CaPdGa2Pb (I4mm)

CaPdGa2Pb was derived from CaPdGa2Ge (I4mm) by replacing Ge by Pb.

Method
The geometry is from PBEsol (our DFT code, 420 eV cutoff) under symmetry constraints. Values from the hybrid HSE06 (our DFT code) and the machine-learned potential PET-OMat-S follow a separate relaxation.

Computing times, on virtual CPUs of a shared AMD EPYC server
Method | k-points | One run
PBEsol (our DFT code) | 9×9×9 | 36 s on 1 CPU
r2SCAN (VASP) | 9×9×9 | not given
HSE03 (our DFT code) | 7×7×7 | 54 s on 4 CPUs
HSE06 (our DFT code) | 7×7×7 | 53 s on 4 CPUs
RPA@r2SCAN (VASP) | n/a | not given
PET-OMat-S | n/a | under 1 s on 1 CPU
One run is the wall time to compute the 5-atom cell from scratch, at fixed geometry with those k-points, plus any analysis of its bands, orbitals and charges, which differs between methods. The RPA's time for a cell covers about twenty starts of its program, on the primitive cell and several k-meshes, which count as one run.

PBEsol: This metal's shear constants change too much with the k-mesh or smearing to give. HSE06 tends to make a metal's bands too wide and its moments too large, so a GGA is often nearer to measurement. The density of states is a broadened average over interpolated bands, and can be 20% or more from the value at the Fermi level itself.

Structure
data_CaPdGa2Pb
_symmetry_space_group_name_H-M 'I4mm'
_symmetry_Int_Tables_number 107
_cell_length_a 4.194
_cell_length_b 4.194
_cell_length_c 12.288
_cell_angle_alpha 90
_cell_angle_beta 90
_cell_angle_gamma 90
loop_
_atom_site_label
_atom_site_fract_x
_atom_site_fract_y
_atom_site_fract_z
Ca1 0 0 0.0245
Ga1 0 0.5 0.2336
Pb1 0 0 0.3963
Pd1 0 0 0.6203

Properties
Property | Method and value
Formation energy (eV/atom) | PBEsol gives −0.482, HSE06 gives −0.555, PET-OMat-S gives −0.461
Volume per atom (Å³) | PBEsol gives 21.61, HSE06 gives 22.09, PET-OMat-S gives 22.89
Bulk modulus (GPa) | PBEsol gives 62, HSE06 gives 61, PET-OMat-S gives 53
Density of states at E_F (states/eV per atom) | PBEsol gives 0.34, HSE06 gives 0.24
Highest phonon at Γ (cm⁻¹) | PBEsol gives 191, HSE06 gives 180, PET-OMat-S gives 174

It has no band gap in PBEsol. It has none in HSE03 or HSE06 either.

Stability
At 0 K, PBEsol finds no imaginary vibration at the zone centre, though SOGGA11 in the program VASP finds it unstable, with imaginary vibration at the zone centre (down to 35i cm⁻¹). The RPA's numerical error is about 5 meV per atom in a crystal with a clear gap and 15 in one without, or at times three times that, so it doesn't resolve smaller differences. In RPA@r2SCAN (VASP), at the PBEsol geometry and so with some strain energy, this crystal's formation energy from the elements is −0.466 eV/atom.